AgZnVF6 (P-31c)

The starting structure is that of LiCdCoF6 (P-31c), with Co replaced by V, Li replaced by Ag, and Cd replaced by Zn.

Method
VASP relaxed the atoms and the lattice in PBE+U, with PBE PAW potentials (F, V_pv, Zn, Ag), a 520 eV cutoff, Gaussian smearing of 0.05 eV, U = 3.25 eV on V d and 5×5×3 k-points along the computed cell's own vectors. r2SCAN was run once at that geometry, with no U, from the same starting spins. The spins are collinear and spin–orbit coupling is left out, so no moment has an orbital part. An atom's moment is the part within a sphere round it, so the atoms' moments needn't add up to the cell's. In a test, such moments on V to Ni lay typically 0.2 to 0.4 μB from measured ordered moments. In a test, a search of spin orders like the one below ended with antiparallel spins for three in four known antiferromagnets, and with parallel ones for seven in eight ferromagnets.

Computing times, on virtual CPUs of a shared server
Method | k-points | Work | Runs | Total CPU time
PBE+U (VASP) | 5×5×3 | 1 cell of 18 atoms, relaxed | 4 | 49 min
r2SCAN (VASP) | 5×5×3 | 1 cell of 18 atoms, fixed geometry | 1 | 43 min
A total includes any relaxation, mostly from another method's geometry, and further runs for band edges, spin states, other properties or references, whose cells and meshes can differ.

The PBE+U formation energy is against the pure elements, each relaxed by the same method but with no U on V. It includes the fitted corrections of Wang et al. (2021) that the Materials Project uses: −0.462 eV for each F and −1.700 eV for each V. In a test on known compounds, such values lay typically 0.05 eV per atom from measured enthalpies, and over 0.18 in one case of ten. It doesn't show whether the crystal is stable against other compounds.

Structure
The crystal is trigonal, P-31c (No. 163), with a = 5.500 Å, c = 9.096 Å. These and the sites are of the conventional cell, and the computed one has 18 atoms.

Element | Site | Position | Spin moment in PBE+U (μB) | Spin moment in r2SCAN (μB)
F | 12i | 0.3516, 0.0635, 0.1213 | 0.00 | 0.01
V | 2d | 2/3, 1/3, 1/4 | 1.89 | 1.85
Zn | 2b | 0, 0, 0 | 0.00 | 0.00
Ag | 2c | 1/3, 2/3, 1/4 | 0.00 | 0.00

Results
Property | Method and value
Net spin moment of the 18-atom cell | PBE+U gives 4.00 μB, r2SCAN gives 4.00 μB
Formation energy | PBE+U gives −2.511 eV/atom
Volume | PBE+U gives 13.24 Å³ per atom

In PBE+U the state given has parallel spins, and a gap at the computed k-points. Its spins started with sizes of 3 μB on V. The crystal was first relaxed from a start with parallel spins, and one other pattern of signs was then tried at that geometry. The first state is the one given. The other had antiparallel spins that cancel, and lay within 1 meV per atom of V of it, above or below. So small a difference leaves the true order open. The relaxation kept the symmetry of the atoms and their starting spins. Any distortions of under 0.02 Å were then averaged out.